Relaxed structures: Sb2STe2

In Sb2STe2, one S atom in 9 (site 2 of 3) was replaced by P, Cl or Se. All runs used one cell of 45 atoms, in which the atoms and the lattice relaxed.

Sb2STe2 (P3m1), relaxed in PBE+D3(BJ) (VASP):
{"group": "P3m1", "cell": {"a": 4.141, "c": 28.841}, "sites": [["S", "1a", 0, 0, 0.7726], ["S", "1c", "2/3", "1/3", 0.4617], ["S", "1c", "2/3", "1/3", 0.6706], ["Sb", "1a", 0, 0, 0.417], ["Sb", "1a", 0, 0, 0.6119], ["Sb", "1b", "1/3", "2/3", 0.7266], ["Sb", "1b", "1/3", "2/3", 0.919], ["Sb", "1c", "2/3", "1/3", 0.0597], ["Sb", "1c", "2/3", "1/3", 0.2765], ["Te", "1a", 0, 0, 0.2147], ["Te", "1a", 0, 0, 0.9909], ["Te", "1b", "1/3", "2/3", 0.1217], ["Te", "1b", "1/3", "2/3", 0.3481], ["Te", "1b", "1/3", "2/3", 0.551], ["Te", "1c", "2/3", "1/3", 0.8583]]}

P substituting for S (site 2 of 3) in Sb2STe2 (P3m1), 1 in 9, relaxed in PBE+D3(BJ) (VASP):
45
Lattice="-0.0001 7.1537 0.0006 -6.1953 -3.5767 0.0006 -0.0039 0.0023 28.6931" pbc="T T T"
Te -4.122 0.004 0.272
Te -6.194 3.569 0.272
Te -2.068 3.579 0.272
Sb -6.191 -1.194 2.314
Sb -4.128 2.386 2.345
Sb -2.064 5.96 2.345
Te -4.148 -2.374 4.096
Te -6.193 1.168 4.095
Te -2.042 1.203 4.094
S -4.025 0.059 6.532
S -6.193 3.457 6.532
S -2.166 3.636 6.533
Sb -6.191 -1.194 7.913
Sb -4.127 2.384 7.864
Sb -2.063 5.96 7.864
S -4.234 -2.324 9.48
S -6.191 1.07 9.478
S -1.956 1.251 9.478
Sb -4.121 0.004 11.212
Sb -6.193 3.568 11.213
Sb -2.068 3.579 11.209
Te -6.185 -1.198 12.938
Te -4.128 2.394 12.981
Te -2.071 5.956 12.981
P -4.133 -2.382 15.223
S -2.058 1.202 15.36
S -0.004 4.759 15.36
Sb -6.117 -3.522 16.625
Sb -4.138 -0.094 16.625
Sb -2.15 3.627 16.626
Te -2.06 -1.187 18.69
Te -4.132 2.379 18.69
Te -0.006 2.389 18.682
Sb -4.131 4.77 20.612
Sb -6.197 1.195 20.737
Sb -2.068 1.194 20.737
Te -4.13 -0.015 22.501
Te -6.181 3.585 22.501
Te -2.082 3.587 22.5
Te -6.197 -1.19 25.17
Te -4.132 2.387 25.167
Te -2.068 5.963 25.167
Sb -4.134 -2.382 26.958
Sb -6.197 1.193 26.958
Sb -2.066 1.195 26.957

Cl substituting for S (site 2 of 3) in Sb2STe2 (P3m1), 1 in 9, relaxed in PBE+D3(BJ) (VASP):
45
Lattice="-0.0079 7.2506 -0.0009 -6.2675 -3.6185 0.0018 -0.0062 -0.0036 28.412" pbc="T T T"
Te -4.187 0.009 0.264
Te -0.006 0.001 0.262
Te -2.098 3.628 0.263
Sb -2.099 -1.207 2.346
Sb -4.194 2.419 2.347
Sb -0.014 2.416 2.347
Te -4.186 -2.412 4.071
Te -2.102 1.208 4.071
Te -0.017 4.834 4.07
S -6.266 -3.613 6.41
S -4.207 0.006 6.409
S -2.11 3.611 6.408
Sb -2.109 -1.213 7.716
Sb -4.199 2.422 7.713
Sb -0.014 2.41 7.712
S -4.182 -2.409 9.276
S -2.108 1.188 9.287
S -0.037 4.838 9.286
Sb -4.201 0.004 10.927
Sb -0.019 -0.006 10.927
Sb -2.109 3.618 10.926
Te -2.104 -1.21 12.653
Te -4.202 2.405 12.659
Te -0.03 2.416 12.658
Cl -4.212 -2.427 15.262
S -6.27 1.221 15.346
S -2.089 1.218 15.345
Sb -0.143 -0.078 16.668
Sb -4.158 0.2 16.656
Sb -1.918 3.556 16.656
Te -6.221 -1.217 18.56
Te -2.128 -1.224 18.557
Te -4.177 2.479 18.559
Sb -2.098 1.211 20.608
Sb -0.012 4.835 20.607
Sb -4.191 -2.415 20.763
Te -4.179 0.046 22.401
Te -0.027 -0.011 22.4
Te -2.062 3.616 22.4
Te -6.273 -1.205 24.952
Te -2.103 -1.209 24.951
Te -4.192 2.428 24.951
Sb -4.189 -2.414 26.747
Sb -2.102 1.209 26.739
Sb -0.015 4.833 26.738

Se substituting for S (site 2 of 3) in Sb2STe2 (P3m1), 1 in 9, relaxed in PBE+D3(BJ) (VASP):
45
Lattice="0.0007 7.19 0.0008 -6.2279 -3.5957 -0.0015 0.0054 0.0031 28.8535" pbc="T T T"
Te -6.221 -3.587 0.256
Te -4.159 0.008 0.257
Te -2.075 3.59 0.258
Sb -2.076 -1.194 2.293
Sb -4.152 2.4 2.331
Sb 0 2.401 2.332
Te -4.13 -2.38 4.063
Te -2.076 1.176 4.065
Te -0.022 4.811 4.066
S -6.11 -3.523 6.563
S -4.269 0.071 6.563
S -2.076 3.464 6.563
Sb -2.079 -1.196 7.921
Sb -4.153 2.4 7.867
Sb -0.001 2.4 7.868
S -4.027 -2.321 9.491
S -2.077 1.059 9.498
S -0.125 4.868 9.499
Sb -6.219 -3.586 11.18
Sb -4.162 0.004 11.185
Sb -2.081 3.59 11.186
Te -2.067 -1.189 12.899
Te -4.154 2.388 12.957
Te -0.012 2.405 12.958
Se -4.142 -2.387 15.394
S -2.071 1.196 15.552
S -0.003 4.805 15.552
Sb -4.147 0.046 16.856
Sb -0.036 -0.016 16.858
Sb -2.037 3.582 16.857
Te -6.205 -1.203 18.839
Te -2.092 -1.203 18.84
Te -4.147 2.424 18.839
Sb -4.151 -2.392 20.912
Sb -2.073 1.206 20.892
Sb 0.005 4.799 20.892
Te -4.147 0.012 22.674
Te -0.004 0.002 22.676
Te -2.066 3.599 22.675
Te -6.221 -1.192 25.342
Te -2.072 -1.192 25.345
Te -4.146 2.405 25.343
Sb -4.145 -2.389 27.129
Sb -2.071 1.203 27.128
Sb 0.004 4.801 27.128
